Relaxed structures: PtSe

The crystal structure of PtSe was changed from P42/m to zinc blende, rocksalt or NiAs type. The composition was held, and the atoms and the lattice relaxed within each structure's symmetry.

PtSe (F-43m), unstable to distortion according to a learned potential, relaxed in PBEsol (VASP):
{"group": "F-43m", "cell": {"a": 5.616}, "sites": [["Pt", "4a", 0, 0, 0], ["Se", "4d", 0.25, 0.25, 0.75]]}

PtSe (P63/mmc), unstable to distortion according to a learned potential, relaxed in PBEsol (VASP):
{"group": "P6_3/mmc", "cell": {"a": 3.923, "c": 5.496}, "sites": [["Pt", "2a", 0, 0, 0], ["Se", "2c", "1/3", "2/3", 0.25]]}
